Tetragonal ZrAgGa2 from first principles

This crystal was built from ZrAgIn2 (P4/mmm) by replacing In by Ga.

Our DFT code relaxed the cell in r2SCAN, with our DFT code's soft PAW datasets, plane waves to 500 eV, Gaussian smearing of 0.1 eV. A copy was also relaxed with PBEsol (our DFT code).

Computing times, on virtual CPUs of a shared AMD EPYC server
Method | k-points | One run
r2SCAN (our DFT code) | 9×9×9 | 26 s on 1 CPU
PBEsol (our DFT code) | 9×9×9 | 18 s on 1 CPU
TM (VASP) | 9×9×9 | not given
LAK (VASP) | 9×9×9 | not given
HSE06 (our DFT code) | 7×7×7 | 42 s on 2 CPUs
One run is the wall time to compute the 4-atom cell from scratch, at fixed geometry with those k-points, plus any analysis of its bands, orbitals and charges, which differs between methods.

The plasma energy is the unscreened one, from the bands' slopes on the Fermi surface, which was sampled on a fine grid of its own, and not on the k-mesh. It is not the plasmon's energy, which is shifted by transitions between bands. Among metals that have been measured, Drude fits to optical data mostly come within 10% of such values for simple and noble metals. They are up to about 40% lower for transition metals and their compounds, and lower still for strongly correlated ones. The mean over directions is a root mean square. The resistivity is only the part that phonons cause in a perfect, ordered crystal, by the Boltzmann equation with harmonic phonons and no thermal expansion. In tests, half of 74 compounds measured 1.1 to 2 times r2SCAN's value, or 1.2 to 2.1 times PBEsol's, in part from their defects. A quarter measured more, carbides often several times as much, and a few about a third less than was computed. The mean over directions is the inverse of the mean conductivity, and is near a polycrystal's value.

The crystal is tetragonal (P4/mmm). Its primitive cell in extended XYZ format, in Å:
4
Lattice="4.2123 0 0 0 4.2123 0 0 0 3.9482" pbc="T T T"
Zr 0 0 0
Ag 2.106 2.106 0
Ga 0 2.106 1.974
Ga 2.106 0 1.974

Property | r2SCAN | PBEsol
Formation energy (eV/atom) | −0.414 | −0.451
Volume per atom (Å³) | 17.51 | 17.09
Resistivity from phonons at 300 K (mean over directions), in μΩ cm | 16.0 | 15.7
Drude plasma energy (mean over directions), in eV | 5.13 | 5.01

It has no band gap in r2SCAN, and the states at the Fermi level are mainly Zr d and Ga p. It has none in HSE06 either.

At 0 K, r2SCAN finds no imaginary vibration in a supercell of 108 atoms.